Relaxed structures from a DFT study of Al on Zr's site in ZrO2 (P42/nmc)

They can include metastable forms and reference structures, such as a clean host or a free molecule. Learned potentials proposed many of the starting structures, and made any amorphous part.

A periodic cell (AlO96Zr47, atomic moments summing to 0.9 μB), relaxed in r2SCAN:
144
Lattice="0 -7.2017 10.4544 7.2017 -10.8025 0 7.2017 10.8025 0" pbc="T T T"
O 8.102 -6.248 0.243
O 8.103 8.034 0.243
O 4.535 -6.326 0.286
O 4.496 -2.704 0.267
O 8.101 -2.684 0.275
O 11.731 -2.687 0.29
O 4.475 0.893 0.301
O 8.105 0.896 0.269
O 11.741 0.895 0.276
O 4.488 4.492 0.273
O 8.104 4.474 0.281
O 0.965 0.893 0.531
Zr 8.122 -8.001 1.295
Zr 4.501 -4.504 1.3
Zr 8.105 -4.467 1.323
Zr 11.703 -4.508 1.302
Zr 0.919 -1.016 1.294
Zr 4.456 -0.91 1.325
Zr 8.086 -0.887 1.325
Zr 11.727 -0.889 1.34
Zr 4.458 2.699 1.325
Zr 8.084 2.675 1.327
Zr 11.727 2.681 1.337
Zr 8.103 6.257 1.326
O 9.886 -7.886 2.289
O 2.707 -4.553 2.337
O 6.298 -4.494 2.341
O 9.908 -4.468 2.337
O 2.684 -1.13 2.287
O 9.9 -0.898 2.329
O 6.259 -0.843 2.349
O 9.9 2.685 2.33
O 6.298 6.278 2.342
O 6.363 -8.243 2.367
O 13.566 -0.779 2.37
O 6.259 2.625 2.351
O 4.53 -6.361 2.891
O 8.069 -6.272 2.886
O 0.869 -2.747 2.884
O 4.52 -2.738 2.903
O 8.088 -2.677 2.887
O 11.732 -2.656 2.888
O 8.084 0.892 2.889
O 11.684 0.893 2.9
O 4.522 4.519 2.908
O 8.089 4.46 2.904
O 4.315 0.889 2.975
O 8.394 -9.908 3.379
Zr 9.901 -6.398 3.933
Zr 2.709 -6.291 3.937
Zr 6.3 -6.286 3.935
Zr 6.298 -2.704 3.924
Zr 9.907 -2.72 3.928
Zr 13.503 -2.724 3.933
Zr 2.699 -2.618 3.93
Zr 6.22 0.893 3.91
Zr 9.877 0.898 3.908
Zr 6.297 4.493 3.935
Zr 6.296 -9.905 3.967
Al 2.918 0.893 4.158
O 9.948 -8.25 4.935
O 2.701 -4.494 4.94
O 9.908 -4.517 4.94
O 2.739 -0.766 4.934
O 6.281 -11.757 4.967
O 6.285 -8.057 4.968
O 6.322 -4.502 4.972
O 13.517 -4.51 4.975
O 6.316 -0.919 4.954
O 9.926 -0.896 4.952
O 6.313 2.704 4.959
O 9.925 2.687 4.953
O 4.574 -9.907 5.495
O 4.479 -6.285 5.51
O 8.171 -6.322 5.496
O 11.673 -6.321 5.508
O 0.961 -2.692 5.492
O 4.472 -2.69 5.5
O 8.137 -2.705 5.503
O 11.682 -2.724 5.503
O 4.59 0.893 5.524
O 8.103 0.898 5.497
O 8.132 4.496 5.547
O 7.931 -9.907 5.568
Zr 8.105 -11.731 6.545
Zr 4.509 -8.101 6.527
Zr 8.107 -8.086 6.548
Zr 11.714 -8.112 6.542
Zr 0.915 -4.499 6.548
Zr 4.494 -4.492 6.539
Zr 8.12 -4.5 6.532
Zr 11.7 -4.515 6.535
Zr 4.508 -0.904 6.542
Zr 8.111 -0.896 6.527
Zr 11.716 -0.912 6.525
Zr 8.111 2.677 6.545
O 6.307 -11.718 7.576
O 9.904 -11.72 7.567
O 2.712 -8.103 7.562
O 6.307 -8.086 7.576
O 9.909 -8.09 7.57
O 2.707 -4.499 7.568
O 6.309 -4.508 7.561
O 9.911 -4.515 7.574
O 13.505 -4.504 7.569
O 6.316 -0.901 7.57
O 9.912 -0.898 7.563
O 6.313 2.698 7.58
O 8.105 -13.503 8.1
O 4.514 -9.905 8.102
O 8.112 -9.897 8.116
O 4.5 -6.298 8.127
O 8.108 -6.308 8.111
O 11.711 -6.307 8.124
O 4.511 -2.703 8.113
O 8.116 -2.717 8.119
O 11.703 -2.709 8.116
O 4.501 0.896 8.124
O 8.109 0.895 8.105
O 0.905 -6.296 8.216
Zr 6.302 -13.497 9.146
Zr 2.715 -9.929 9.132
Zr 6.307 -6.309 9.149
Zr 2.709 -2.688 9.144
Zr 6.311 -2.722 9.149
Zr 6.307 0.881 9.149
Zr 6.304 -9.897 9.153
Zr 9.911 -9.888 9.159
Zr 2.722 -6.311 9.179
Zr 9.904 -6.303 9.155
Zr 13.482 -6.308 9.174
Zr 9.914 -2.721 9.157
O 6.353 -15.303 10.189
O 6.289 -11.69 10.18
O 9.922 -11.687 10.178
O 2.678 -8.125 10.162
O 6.299 -8.101 10.188
O 9.919 -8.094 10.188
O 13.554 -8.115 10.193
O 2.674 -4.494 10.165
O 6.298 -4.513 10.185
O 9.924 -4.516 10.191
O 6.29 -0.925 10.179
O 9.93 -0.925 10.178

A periodic cell (AlO96Zr47, charge +2, atomic moments summing to 0.9 μB), relaxed in r2SCAN:
144
Lattice="0 -7.2017 10.4544 7.2017 -10.8025 0 7.2017 10.8025 0" pbc="T T T"
O 4.496 -2.73 0.242
O 8.072 -2.697 0.222
O 11.69 0.883 0.233
O 4.49 -6.305 0.266
O 8.106 -6.325 0.263
O 11.699 -2.708 0.274
O 0.876 0.907 0.301
O 4.51 0.904 0.299
O 8.073 0.897 0.269
O 4.448 4.496 0.265
O 8.1 4.486 0.267
O 8.085 8.08 0.261
Zr 4.487 -4.511 1.302
Zr 8.048 -4.512 1.271
Zr 11.735 -4.504 1.301
Zr 0.839 -0.918 1.301
Zr 4.518 -0.93 1.278
Zr 8.044 -0.899 1.287
Zr 11.662 -0.92 1.28
Zr 4.43 2.713 1.347
Zr 8.048 2.674 1.313
Zr 11.682 2.69 1.288
Zr 8.103 6.287 1.301
Zr 8.14 -8.091 1.354
O 6.269 -4.486 2.333
O 9.881 -4.541 2.339
O 2.692 -1.01 2.27
O 9.862 -0.89 2.322
O 9.872 2.696 2.328
O 6.32 -8.18 2.371
O 9.892 -7.894 2.419
O 2.695 -4.553 2.362
O 6.267 -0.865 2.355
O 13.455 -0.898 2.365
O 6.224 2.631 2.38
O 6.321 6.376 2.355
O 8.082 -2.701 2.844
O 11.66 0.901 2.839
O 4.552 4.586 2.847
O 8.212 -10.016 2.925
O 4.521 -6.372 2.89
O 8.038 -6.248 2.877
O 0.903 -2.701 2.896
O 4.499 -2.725 2.873
O 11.684 -2.692 2.891
O 4.317 0.83 2.933
O 8.049 0.912 2.892
O 8.07 4.465 2.872
Al 2.679 0.336 3.537
Zr 6.263 -9.918 3.805
Zr 9.904 -6.121 3.809
Zr 6.291 -6.365 3.941
Zr 2.691 -6.349 3.9
Zr 2.709 -2.784 3.92
Zr 6.29 -2.748 3.92
Zr 13.504 -2.717 3.934
Zr 9.869 -2.625 3.874
Zr 6.167 0.889 3.926
Zr 9.833 0.89 3.879
Zr 6.305 4.46 3.905
O 9.642 -9.077 4.843
O 6.658 -11.588 4.946
O 10.013 -4.37 4.944
O 2.687 -0.918 4.857
O 6.292 -0.932 4.941
O 6.519 -8.192 5.024
O 2.783 -4.58 4.973
O 6.367 -4.564 4.956
O 13.399 -4.596 4.971
O 9.919 -0.89 4.964
O 6.306 2.73 5.005
O 9.934 2.661 4.955
O 4.597 -9.939 5.448
O 11.418 -6.456 5.44
O 4.593 -6.381 5.515
O 8.343 -6.318 5.478
O 0.91 -2.821 5.494
O 4.516 -2.741 5.496
O 8.09 -2.695 5.473
O 11.9 -2.625 5.513
O 8.093 0.89 5.488
O 8.144 4.471 5.485
O 8.674 -9.601 5.621
O 4.671 0.915 5.578
Zr 4.447 -8.179 6.519
Zr 8.098 -4.461 6.527
Zr 11.691 -4.524 6.491
Zr 4.514 -0.921 6.495
Zr 8.068 -0.895 6.529
Zr 8.103 2.662 6.526
Zr 8.111 -11.864 6.551
Zr 11.797 -8.13 6.622
Zr 0.9 -4.588 6.565
Zr 4.481 -4.546 6.557
Zr 11.668 -0.892 6.575
Zr 7.971 -7.899 6.746
O 9.92 -11.659 7.528
O 9.905 -8.039 7.493
O 6.294 -11.717 7.566
O 2.696 -8.117 7.567
O 9.892 -4.553 7.551
O 2.671 -4.462 7.599
O 6.303 -4.518 7.569
O 13.514 -4.47 7.576
O 6.284 -0.904 7.582
O 9.877 -0.919 7.572
O 6.35 2.701 7.636
O 6.179 -8.032 7.663
O 8.042 -9.847 8.025
O 8.107 -13.424 8.094
O 4.477 -9.934 8.089
O 0.899 -6.287 8.122
O 8.057 -6.307 8.146
O 11.754 -6.279 8.075
O 4.444 -6.214 8.141
O 4.495 -2.717 8.109
O 8.093 -2.731 8.089
O 11.669 -2.735 8.101
O 8.089 0.878 8.105
O 4.491 0.954 8.149
Zr 6.273 -13.527 9.127
Zr 6.279 -9.926 9.149
Zr 9.86 -9.909 9.106
Zr 9.942 -6.3 9.12
Zr 6.292 -2.712 9.137
Zr 2.672 -9.918 9.153
Zr 2.676 -6.304 9.177
Zr 6.219 -6.279 9.205
Zr 13.513 -6.292 9.191
Zr 2.716 -2.711 9.173
Zr 9.881 -2.713 9.157
Zr 6.292 0.885 9.171
O 9.894 -8.109 10.141
O 6.271 -15.299 10.203
O 6.311 -11.722 10.177
O 9.873 -11.687 10.158
O 2.693 -8.109 10.161
O 6.271 -8.113 10.21
O 13.507 -8.11 10.218
O 2.686 -4.519 10.24
O 6.286 -4.479 10.213
O 9.911 -4.517 10.178
O 6.274 -0.927 10.203
O 9.885 -0.912 10.191

A periodic cell (AlO40Zr19, charge +1), relaxed in r2SCAN:
60
Lattice="3.6008 7.2017 -5.2272 3.6008 7.2017 5.2272 7.2017 -3.6008 -5.2272" pbc="T T T"
O 9.815 2.752 -8.012
O 8.046 4.408 -7.569
Zr 6.286 4.333 -6.611
Zr 9.981 4.41 -6.483
O 6.259 6.207 -5.56
O 9.902 2.556 -5.429
O 6.314 2.69 -5.433
O 9.926 6.313 -5.439
O 13.458 9.873 -5.445
O 4.313 4.381 -4.957
O 8.239 4.443 -4.968
O 8.047 8.054 -4.967
O 7.993 0.824 -4.926
O 11.838 8.001 -4.914
O 6.296 6.132 -4.082
Zr 4.22 6.254 -3.968
Zr 8.079 -0.974 -3.903
Zr 4.596 2.617 -3.92
Zr 8.105 2.63 -3.93
Zr 11.803 6.186 -3.927
Zr 8.386 6.254 -3.932
Zr 8.004 9.827 -3.897
Zr 11.607 9.805 -3.859
O 2.786 2.685 -2.851
O 6.26 10.022 -2.902
O 6.329 -1.095 -2.812
O 6.319 2.76 -2.788
O 9.856 2.765 -2.839
O 10.031 6.36 -2.787
O 9.784 9.766 -2.799
O 4.546 0.854 -2.335
O 8.061 0.891 -2.319
O 4.574 4.715 -2.332
O 8.04 4.744 -2.315
O 4.718 7.88 -2.281
O 7.866 7.897 -2.284
O 11.72 8.148 -2.294
O 8.076 11.704 -2.327
Zr 6.31 0.869 -1.29
Zr 2.73 0.963 -1.329
Zr 9.9 4.442 -1.307
Zr 2.721 4.491 -1.333
Al 6.288 8.004 -1.305
Zr 6.272 11.497 -1.254
Zr 6.313 4.438 -1.168
Zr 9.816 7.996 -1.249
O 6.3 6.411 -0.389
O 2.719 2.707 -0.259
O 6.246 9.578 -0.335
O 6.352 2.589 -0.178
O 9.862 6.186 -0.217
O 0.909 0.858 0.253
O 4.619 4.431 0.306
O 7.995 4.437 0.305
O 4.24 8.026 0.364
O 8.327 8.046 0.358
Zr 4.477 6.245 1.343
Zr 8.112 6.231 1.322
O 6.305 6.29 2.37
O 4.534 8.104 2.903

A periodic cell (AlO96Zr47, charge +3), relaxed in r2SCAN:
144
Lattice="0 -7.2017 10.4544 7.2017 -10.8025 0 7.2017 10.8025 0" pbc="T T T"
O 4.485 -2.702 0.241
O 8.078 -2.68 0.233
O 11.708 -2.678 0.233
O 8.088 0.918 0.239
O 11.694 0.916 0.237
O 8.083 8.1 0.242
O 4.48 -6.28 0.259
O 8.125 -6.286 0.257
O 0.86 0.939 0.311
O 4.511 0.93 0.308
O 4.457 4.509 0.261
O 8.094 4.519 0.255
Zr 4.491 -4.484 1.297
Zr 8.042 -4.477 1.286
Zr 11.743 -4.483 1.283
Zr 0.847 -0.903 1.276
Zr 4.538 -0.905 1.282
Zr 8.088 -0.887 1.262
Zr 11.696 -0.889 1.267
Zr 8.074 2.715 1.283
Zr 11.709 2.716 1.282
Zr 8.095 6.315 1.296
Zr 8.165 -8.051 1.359
Zr 4.422 2.747 1.354
O 2.689 -1.034 2.24
O 9.892 -4.501 2.342
O 6.265 -4.422 2.349
O 9.89 -0.86 2.32
O 9.891 2.714 2.325
O 6.321 6.38 2.344
O 6.346 -8.159 2.369
O 9.897 -7.86 2.449
O 2.692 -4.563 2.363
O 6.306 -0.872 2.36
O 13.482 -0.877 2.36
O 6.237 2.647 2.374
O 8.088 0.928 2.842
O 11.696 0.925 2.84
O 4.531 -6.355 2.884
O 8.037 -6.2 2.857
O 0.902 -2.711 2.878
O 4.485 -2.709 2.882
O 8.089 -2.671 2.86
O 11.697 -2.67 2.859
O 8.053 4.453 2.88
O 4.55 4.605 2.855
O 8.256 -9.99 2.953
O 4.333 0.801 2.95
Al 2.692 0.264 3.506
Zr 6.311 -9.896 3.808
Zr 9.894 -6.062 3.804
Zr 9.894 -2.583 3.843
Zr 6.273 0.907 3.814
Zr 2.688 -6.364 3.87
Zr 6.299 -6.361 3.94
Zr 2.694 -2.834 3.912
Zr 6.27 -2.706 3.927
Zr 13.512 -2.708 3.925
Zr 9.892 0.898 3.871
Zr 6.283 4.443 3.938
O 2.689 -0.986 4.843
O 6.634 -11.575 4.949
O 6.404 -4.564 4.946
O 9.898 -9.278 4.965
O 6.506 -8.178 5.032
O 2.703 -4.621 4.99
O 13.395 -4.571 4.951
O 9.902 -4.296 4.962
O 9.9 -0.872 4.973
O 5.971 -0.769 4.956
O 6.105 2.631 5.037
O 9.903 2.668 4.958
O 4.568 -9.918 5.438
O 8.036 0.89 5.434
O 4.589 -6.378 5.499
O 8.381 -6.343 5.46
O 11.421 -6.346 5.455
O 0.89 -2.809 5.492
O 4.509 -2.803 5.498
O 7.927 -2.595 5.481
O 11.878 -2.595 5.484
O 8.02 4.429 5.493
O 8.72 -9.673 5.698
O 3.902 1.127 5.675
Zr 8.122 -11.831 6.525
Zr 4.464 -8.167 6.527
Zr 8.097 -4.433 6.504
Zr 11.696 -4.436 6.501
Zr 4.476 -1.027 6.534
Zr 8.122 2.642 6.53
Zr 0.905 -4.588 6.562
Zr 4.483 -4.587 6.56
Zr 8.1 -0.856 6.569
Zr 11.695 -0.861 6.572
Zr 7.989 -7.925 6.728
Zr 11.802 -7.926 6.727
O 9.899 -7.962 7.544
O 6.313 -11.683 7.566
O 9.896 -11.652 7.561
O 2.694 -8.109 7.559
O 6.288 -4.463 7.568
O 9.897 -4.526 7.552
O 13.506 -4.461 7.567
O 2.694 -4.433 7.605
O 6.286 -0.89 7.567
O 9.897 -0.887 7.578
O 6.197 -8.028 7.661
O 6.39 2.773 7.664
O 8.104 -13.426 8.09
O 4.489 -9.91 8.085
O 8.055 -9.802 8.077
O 8.038 -6.263 8.107
O 11.754 -6.256 8.103
O 0.928 -6.226 8.135
O 4.457 -6.222 8.138
O 8.113 -2.708 8.082
O 11.683 -2.704 8.084
O 4.488 -2.622 8.092
O 8.094 0.896 8.082
O 4.535 0.988 8.074
Zr 6.289 -13.493 9.125
Zr 9.896 -9.886 9.1
Zr 9.897 -6.272 9.129
Zr 6.306 -2.693 9.127
Zr 2.691 -9.891 9.159
Zr 6.293 -9.901 9.156
Zr 2.692 -6.269 9.191
Zr 6.241 -6.259 9.205
Zr 13.55 -6.254 9.208
Zr 2.697 -2.672 9.18
Zr 9.898 -2.69 9.163
Zr 6.296 0.905 9.163
O 6.279 -15.255 10.206
O 6.305 -11.702 10.191
O 9.899 -11.654 10.166
O 2.68 -8.079 10.152
O 6.274 -8.089 10.218
O 9.89 -8.086 10.152
O 13.507 -8.085 10.218
O 6.299 -4.459 10.205
O 9.893 -4.486 10.185
O 6.271 -0.901 10.19
O 9.888 -0.885 10.189
O 2.689 -4.491 10.258

A periodic cell (AlO40Zr19, charge +2, atomic moments summing to 0.9 μB), relaxed in r2SCAN:
60
Lattice="3.6008 7.2017 -5.2272 3.6008 7.2017 5.2272 7.2017 -3.6008 -5.2272" pbc="T T T"
O 9.959 2.827 -8.111
O 8.043 4.409 -7.634
Zr 9.841 4.495 -6.605
Zr 6.324 4.416 -6.548
O 10.163 2.743 -5.486
O 10.105 6.23 -5.451
O 13.498 9.92 -5.483
O 6.341 2.707 -5.441
O 6.231 6.158 -5.447
O 11.827 8.147 -5.08
O 8.216 0.923 -5.028
O 8.201 4.476 -5.016
O 8.079 7.966 -4.988
Zr 4.452 6.138 -4.03
Zr 8.087 -0.902 -3.934
Zr 8.134 2.662 -3.927
Zr 11.683 6.542 -3.874
Zr 8.089 9.769 -3.936
Zr 11.7 9.935 -3.94
Zr 4.6 2.641 -3.842
Zr 8.051 6.211 -3.849
O 6.318 10.196 -3.058
O 2.717 2.664 -3
O 6.252 -1.024 -2.876
O 9.875 9.769 -2.866
O 9.891 2.526 -2.838
O 6.357 2.769 -2.83
O 6.24 6.282 -2.845
O 9.84 6.473 -2.836
O 8.001 0.842 -2.431
O 4.489 4.492 -2.436
O 8.12 4.532 -2.373
O 11.754 8.152 -2.421
O 8.185 11.676 -2.412
O 4.563 0.898 -2.342
O 7.889 8.146 -2.296
O 4.657 8.303 -2.078
Al 6.295 7.85 -1.425
Zr 6.255 11.616 -1.429
Zr 2.8 0.795 -1.253
Zr 6.352 0.84 -1.263
Zr 2.721 4.48 -1.312
Zr 6.256 4.519 -1.313
Zr 9.78 8.109 -1.334
Zr 9.778 4.508 -1.19
O 5.909 9.483 -0.496
O 2.738 2.636 -0.374
O 6.153 6.43 -0.262
O 6.355 2.639 -0.239
O 9.948 6.309 -0.236
O 4.569 4.354 0.155
O 8.037 4.562 0.225
O 7.848 11.51 0.164
O 0.947 0.851 0.326
O 8.203 8.12 0.267
Zr 4.523 5.994 1.332
Zr 8.073 6.375 1.301
O 4.328 8.07 1.522
O 6.318 6.35 2.403
O 4.446 8.129 2.994

A periodic cell (AlO40Zr19, charge +3), relaxed in HSE06:
60
Lattice="3.6008 7.2017 -5.2272 3.6008 7.2017 5.2272 7.2017 -3.6008 -5.2272" pbc="T T T"
O 9.87 2.746 -8.13
O 8.044 4.552 -7.644
Zr 9.906 4.48 -6.699
Zr 6.29 4.47 -6.517
O 6.123 6.303 -5.583
O 10.221 2.826 -5.514
O 13.487 10.04 -5.535
O 6.153 2.67 -5.408
O 10.039 6.164 -5.385
O 8.262 0.984 -4.981
O 8.056 4.453 -5.047
O 8.132 8.002 -4.98
O 11.986 7.984 -4.992
Zr 8.121 6.207 -3.957
Zr 4.414 6.378 -4.028
Zr 11.697 9.851 -3.983
Zr 8.195 -0.771 -3.854
Zr 8.12 2.725 -3.882
Zr 8.027 9.802 -3.906
Zr 4.591 2.909 -3.712
Zr 11.625 6.443 -3.681
O 6.291 6.189 -3.041
O 9.944 2.611 -2.936
O 9.853 9.856 -2.863
O 6.34 -0.966 -2.821
O 2.712 2.796 -2.816
O 6.372 2.83 -2.817
O 9.819 6.448 -2.777
O 6.321 10.159 -2.829
O 4.588 0.941 -2.367
O 8.031 0.966 -2.372
O 8.191 4.523 -2.371
O 8.197 11.829 -2.413
O 4.522 4.522 -2.331
O 4.632 8.004 -2.32
O 7.904 8.09 -2.319
O 11.677 8.15 -2.345
Al 6.271 7.485 -1.761
Zr 6.326 11.919 -1.461
Zr 2.697 0.908 -1.388
Zr 9.796 8.216 -1.421
Zr 6.377 4.381 -1.273
Zr 2.743 4.503 -1.254
Zr 6.309 0.763 -1.25
Zr 9.884 4.714 -1.194
O 6.278 6.256 -0.418
O 6.295 8.74 -0.251
O 6.443 2.559 -0.234
O 2.736 2.661 -0.217
O 9.625 6.569 -0.175
O 4.577 4.385 0.245
O 7.83 11.64 0.203
O 0.753 1.054 0.312
O 8.061 4.509 0.268
O 7.492 8.38 0.412
O 5.153 8.346 0.465
Zr 4.583 6.161 1.238
Zr 8.089 6.262 1.349
O 6.314 6.454 2.294
O 4.423 8.249 2.912

A periodic cell (AlO40Zr19, charge +2, net moment 1 μB), relaxed in HSE06:
60
Lattice="3.6008 7.2017 -5.2272 3.6008 7.2017 5.2272 7.2017 -3.6008 -5.2272" pbc="T T T"
O 9.845 2.714 -8.126
O 8.047 4.485 -7.652
Zr 9.873 4.488 -6.682
Zr 6.322 4.446 -6.551
O 6.212 6.229 -5.566
O 10.267 2.838 -5.527
O 13.501 10.01 -5.506
O 6.326 2.754 -5.422
O 10.048 6.197 -5.386
O 8.163 4.463 -5.052
O 8.337 0.982 -4.895
O 8.147 8.016 -4.919
O 11.903 8.059 -4.941
Zr 8.082 6.199 -3.973
Zr 4.399 6.265 -3.99
Zr 11.644 9.941 -3.959
Zr 8.151 -0.852 -3.921
Zr 8.08 2.716 -3.867
Zr 8.014 9.808 -3.89
Zr 4.565 2.728 -3.783
Zr 11.567 6.546 -3.617
O 6.285 6.209 -2.995
O 9.933 2.625 -2.906
O 2.697 2.759 -2.881
O 6.288 10.173 -2.866
O 6.32 -0.945 -2.821
O 6.318 2.808 -2.821
O 9.738 6.471 -2.755
O 9.827 9.821 -2.844
O 4.497 4.537 -2.361
O 8.154 4.496 -2.382
O 4.577 8.007 -2.36
O 8.194 11.839 -2.411
O 4.537 0.942 -2.268
O 8.017 0.982 -2.321
O 7.84 8.159 -2.278
O 11.653 8.126 -2.24
Al 6.223 7.568 -1.731
Zr 6.303 11.883 -1.456
Zr 2.632 0.88 -1.35
Zr 6.319 4.445 -1.298
Zr 2.726 4.519 -1.265
Zr 9.655 8.178 -1.282
Zr 6.302 0.808 -1.22
Zr 9.89 4.617 -1.245
O 6.215 6.338 -0.409
O 5.957 8.966 -0.406
O 2.743 2.66 -0.263
O 6.417 2.628 -0.236
O 9.956 6.386 -0.198
O 4.576 4.394 0.245
O 8.06 4.574 0.245
O 7.796 11.552 0.197
O 0.924 0.923 0.26
O 8.247 8.179 0.365
O 5.048 8.481 0.385
Zr 4.571 6.149 1.251
Zr 8.139 6.388 1.301
O 6.329 6.485 2.253
O 4.408 8.236 2.84

A periodic cell (AlO40Zr19, charge +1), relaxed in HSE06:
60
Lattice="3.6008 7.2017 -5.2272 3.6008 7.2017 5.2272 7.2017 -3.6008 -5.2272" pbc="T T T"
O 9.978 2.906 -8.112
O 7.995 4.46 -7.62
Zr 6.229 4.497 -6.563
Zr 9.723 4.529 -6.508
O 6.265 6.285 -5.558
O 6.299 2.733 -5.543
O 9.914 2.698 -5.486
O 9.928 6.343 -5.508
O 13.53 9.865 -5.53
O 8.054 0.973 -5.055
O 4.469 4.452 -5.051
O 8.145 4.536 -4.999
O 11.8 8.09 -5.013
O 8.04 8.125 -4.948
Zr 8.07 -0.782 -4.049
Zr 4.484 6.191 -4.029
Zr 4.49 2.701 -3.944
Zr 8.079 2.729 -3.939
Zr 8.034 6.345 -3.895
Zr 11.673 6.405 -3.888
Zr 8.019 9.887 -3.909
Zr 11.707 9.918 -3.948
O 6.23 6.15 -2.97
O 6.216 10.065 -2.979
O 6.381 -1.181 -2.913
O 2.692 2.626 -2.925
O 9.872 2.668 -2.9
O 6.289 2.767 -2.919
O 9.873 6.48 -2.922
O 9.856 9.79 -2.937
O 8.011 0.908 -2.411
O 4.442 4.481 -2.406
O 8.135 4.544 -2.37
O 11.768 8.146 -2.429
O 8.081 11.699 -2.416
O 4.539 0.822 -2.34
O 7.939 8.108 -2.269
Zr 6.289 4.583 -1.364
Zr 9.871 8.123 -1.374
Zr 6.237 11.57 -1.359
Zr 2.689 0.906 -1.348
Zr 6.299 0.949 -1.282
Zr 2.712 4.541 -1.325
Zr 9.879 4.454 -1.281
O 4.722 8.073 -1.168
Al 6.693 8.074 -0.945
O 2.669 2.739 -0.336
O 6.385 2.715 -0.306
O 9.959 6.3 -0.328
O 6.467 6.359 -0.295
O 6.428 9.788 -0.311
O 4.557 4.497 0.214
O 8.156 4.488 0.249
O 4.496 8.096 0.266
O 8.207 8.078 0.292
O 0.96 0.896 0.425
Zr 4.457 6.187 1.334
Zr 8.107 6.252 1.304
O 6.271 6.319 2.302
O 4.447 8.128 2.869

A periodic cell (AlO40Zr19, net moment 1 μB), relaxed in HSE06:
60
Lattice="3.6008 7.2017 -5.2272 3.6008 7.2017 5.2272 7.2017 -3.6008 -5.2272" pbc="T T T"
O 9.951 2.843 -8.115
O 8.052 4.458 -7.585
Zr 6.291 4.496 -6.564
Zr 9.866 4.523 -6.485
O 6.273 6.281 -5.556
O 6.296 2.733 -5.539
O 9.874 2.669 -5.51
O 9.875 6.37 -5.52
O 13.519 9.885 -5.51
O 8.039 0.948 -5.01
O 4.422 4.44 -5.014
O 8.162 4.527 -4.975
O 11.799 8.081 -4.984
O 8.035 8.135 -4.939
O 4.582 8.093 -4.698
Zr 8.095 -0.79 -3.98
Zr 4.494 6.181 -3.972
Zr 4.495 2.67 -3.943
Zr 8.103 2.729 -3.928
Zr 8.068 6.336 -3.918
Zr 11.678 6.33 -3.927
Zr 8.065 9.931 -3.928
Zr 11.711 9.903 -3.928
O 6.278 6.052 -2.994
O 6.277 10.148 -2.996
O 6.354 -1.094 -2.9
O 2.686 2.624 -2.942
O 9.897 2.654 -2.904
O 6.291 2.758 -2.919
O 9.87 6.438 -2.912
O 9.866 9.796 -2.923
O 8.035 0.914 -2.372
O 4.437 4.478 -2.374
O 11.734 8.137 -2.39
O 8.135 11.724 -2.373
O 4.54 0.87 -2.34
O 8.143 4.491 -2.344
O 7.922 8.098 -2.271
O 4.782 8.087 -1.8
Zr 9.839 8.105 -1.35
Zr 2.716 0.906 -1.32
Zr 6.303 0.957 -1.291
Zr 2.674 4.526 -1.333
Zr 9.87 4.454 -1.275
Zr 6.285 4.59 -1.344
Zr 6.287 11.592 -1.348
Al 6.543 8.084 -1.074
O 2.673 2.736 -0.334
O 6.349 2.709 -0.293
O 9.947 6.274 -0.307
O 6.369 6.419 -0.33
O 6.357 9.749 -0.339
O 4.582 4.527 0.236
O 8.088 4.503 0.266
O 4.295 8.106 0.347
O 8.237 8.074 0.292
Zr 4.492 6.274 1.304
Zr 8.128 6.274 1.305
O 6.308 6.353 2.288
O 4.47 8.114 2.983

A periodic cell (AlO40Zr19, charge -1), relaxed in HSE06:
60
Lattice="3.6008 7.2017 -5.2272 3.6008 7.2017 5.2272 7.2017 -3.6008 -5.2272" pbc="T T T"
O 9.933 2.786 -8.127
O 8.108 4.465 -7.568
Zr 6.357 4.498 -6.558
Zr 10.015 4.502 -6.531
O 6.297 6.283 -5.552
O 6.325 2.746 -5.527
O 9.888 2.651 -5.527
O 9.882 6.351 -5.534
O 13.469 9.897 -5.503
O 8.055 0.895 -4.946
O 4.379 4.464 -4.942
O 8.154 4.504 -4.946
O 8.056 8.12 -4.9
O 11.79 8.07 -4.943
Zr 8.116 -0.897 -3.929
Zr 4.506 2.687 -3.917
Zr 8.105 2.7 -3.919
Zr 4.512 6.265 -3.917
Zr 8.089 6.293 -3.926
Zr 11.667 6.289 -3.924
Zr 8.096 9.935 -3.918
Zr 11.705 9.898 -3.921
O 6.3 6.022 -3.003
O 6.306 10.177 -3.004
O 6.34 -1.023 -2.903
O 9.911 2.648 -2.899
O 2.682 2.651 -2.945
O 6.297 2.752 -2.899
O 9.867 6.427 -2.904
O 9.875 9.816 -2.899
O 4.523 0.89 -2.292
O 8.057 0.923 -2.317
O 4.45 4.474 -2.308
O 8.153 4.479 -2.317
O 11.701 8.139 -2.34
O 8.158 11.725 -2.31
O 4.714 8.094 -2.235
O 7.891 8.104 -2.231
Zr 2.701 0.897 -1.313
Zr 6.31 0.95 -1.285
Zr 9.901 4.446 -1.287
Zr 2.65 4.503 -1.332
Zr 6.303 4.609 -1.316
Al 6.302 8.099 -1.306
Zr 9.791 8.096 -1.304
Zr 6.307 11.594 -1.316
O 6.307 6.508 -0.387
O 6.301 9.692 -0.388
O 2.711 2.716 -0.325
O 6.343 2.703 -0.276
O 9.929 6.247 -0.307
O 0.947 0.879 0.326
O 4.627 4.535 0.286
O 8.02 4.526 0.284
O 4.232 8.104 0.38
O 8.377 8.097 0.384
Zr 4.499 6.315 1.311
Zr 8.137 6.307 1.3
O 6.324 6.349 2.28
O 4.484 8.111 2.933
